Y6Co2Ga (Immm)

The starting structure is Materials Project mp-1188555.

Method
VASP relaxed the atoms and the lattice in PBE, with PBE PAW potentials (Co, Ga_d, Y_sv), a 520 eV cutoff, Gaussian smearing of 0.1 eV and 4×4×4 k-points along the computed cell's own vectors. The spins are collinear and spin–orbit coupling is left out, so no moment has an orbital part. An atom's moment is the part within a sphere round it, so the atoms' moments needn't add up to the cell's.

Computing times, on virtual CPUs of a shared server
Method | k-points | Work | Runs | Total CPU time
PBE (VASP) | 4×4×4 | 1 cell of 18 atoms, relaxed | 4 | 7.2 h
A total includes any relaxation, mostly from another method's geometry, and further runs for band edges, spin states, other properties or references, whose cells and meshes can differ.

The PBE formation energy is against the pure elements, each relaxed by the same method, and has no fitted corrections. In a test on known compounds, such values lay typically 0.05 eV per atom from measured enthalpies, and over 0.18 in one case of ten. It doesn't show whether the crystal is stable against other compounds.

Results
Net spin moment of the 18-atom cell: PBE gives 0.00 μB
Formation energy: PBE gives −0.293 eV/atom
Volume: PBE gives 24.40 Å³ per atom

In PBE the state given has no atom with a moment of 0.1 μB or more, and no gap or one of under 0.1 eV. Its spins started with sizes of 2.5 μB on Co. The crystal was first relaxed from a start with parallel spins, and two other patterns of signs were then tried at that geometry. Both ended with much the same moments as the first. An order that wasn't tried may lie lower. The relaxation kept the symmetry of the atoms and their starting spins. Any distortions of under 0.02 Å were then averaged out.

Structure
The crystal is orthorhombic (Immm). Its 18-atom cell in JSON:
{"lattice_angstrom": [[-4.6472, 4.7979, 4.9246], [4.6472, -4.7979, 4.9246], [4.6472, 4.7979, -4.9246]], "species": ["Co", "Co", "Co", "Co", "Ga", "Ga", "Y", "Y", "Y", "Y", "Y", "Y", "Y", "Y", "Y", "Y", "Y", "Y"], "fractional": [[0.6634, 0.5, 0.1634], [0.3366, 0.5, 0.8366], [0.8863, 0.8863, 0.0], [0.1137, 0.1137, 0.0], [0.0, 0.5, 0.5], [0.5, 0.0, 0.5], [0.042, 0.7387, 0.3034], [0.958, 0.2613, 0.6966], [0.5647, 0.2613, 0.3034], [0.4353, 0.7387, 0.6966], [0.6735, 0.861, 0.1875], [0.3265, 0.514, 0.1875], [0.3265, 0.139, 0.8125], [0.6735, 0.486, 0.8125], [0.1802, 0.22, 0.4002], [0.8198, 0.22, 0.0398], [0.1802, 0.78, 0.9602], [0.8198, 0.78, 0.5998]]}

Spin moments in μB, in the same order of atoms:
PBE: 0.00 0.00 0.00 0.00 0.00 0.00 0.00 0.00 0.00 0.00 0.00 0.00 0.00 0.00 0.00 0.00 0.00 0.00